Computed properties of Ge2BiSb3Se8 (Pm)

This crystal was derived from Ge2BiSb3Te8 (Pm; itself made from GeSb2Te4 by substitution) by replacing Te by Se.

We optimised the atoms and lattice with plane-wave PBEsol in VASP, keeping the symmetry. For comparison we relaxed it with r2SCAN+rVV10 (VASP).

Computing times, on virtual CPUs of a shared Intel Xeon server
Method | k-points | One run
PBEsol (VASP) | 5×8×3 | 2.8 min on 4 CPUs
r2SCAN+rVV10 (VASP) | 5×8×3 | 3.6 min on 8 CPUs
HSE06 (VASP) | 3×5×2 | 12 min on 16 CPUs
One run is the wall time to compute the 14-atom cell from scratch, at fixed geometry with those k-points, plus any analysis of its bands, orbitals and charges, which differs between methods.

An atom moved by 1.0 Å as the cell relaxed, so its bonds may not be those that it was built with. The cell's proportions changed by 54% as it relaxed. The density of states is a broadened average over interpolated bands, and can be 20% or more from the value at the Fermi level itself.

data_Ge2BiSb3Se8
_symmetry_space_group_name_H-M 'Pm'
_symmetry_Int_Tables_number 6
_cell_length_a 6.286
_cell_length_b 3.731
_cell_length_c 15.715
_cell_angle_alpha 90
_cell_angle_beta 92.06
_cell_angle_gamma 90
loop_
_atom_site_label
_atom_site_fract_x
_atom_site_fract_y
_atom_site_fract_z
Ge1 0.9801 0 0.997
Ge2 0.4826 0.5 0.9932
Sb1 0.2801 0 0.4644
Sb2 0.191 0.5 0.6375
Sb3 0.8572 0.5 0.3648
Se1 0.1575 0 0.7549
Se2 0.845 0 0.248
Se3 0.3256 0 0.0879
Se4 0.6454 0 0.8999
Se5 0.6278 0.5 0.6624
Se6 0.3944 0.5 0.354
Se7 0.8246 0.5 0.0905
Se8 0.1344 0.5 0.9004
Bi1 0.7543 0 0.545

Formation energy (eV/atom): PBEsol gives −0.079, r2SCAN+rVV10 gives −0.082
Volume per atom (Å³): PBEsol gives 26.31, r2SCAN+rVV10 gives 27.28
Density of states within 0.4 eV of E_F (states/eV per atom): PBEsol gives 0.35, r2SCAN+rVV10 gives 0.32

It has no band gap in PBEsol. The machine-learned potential MACE-MPA-0 has no result, as it relaxes the crystal to another structure.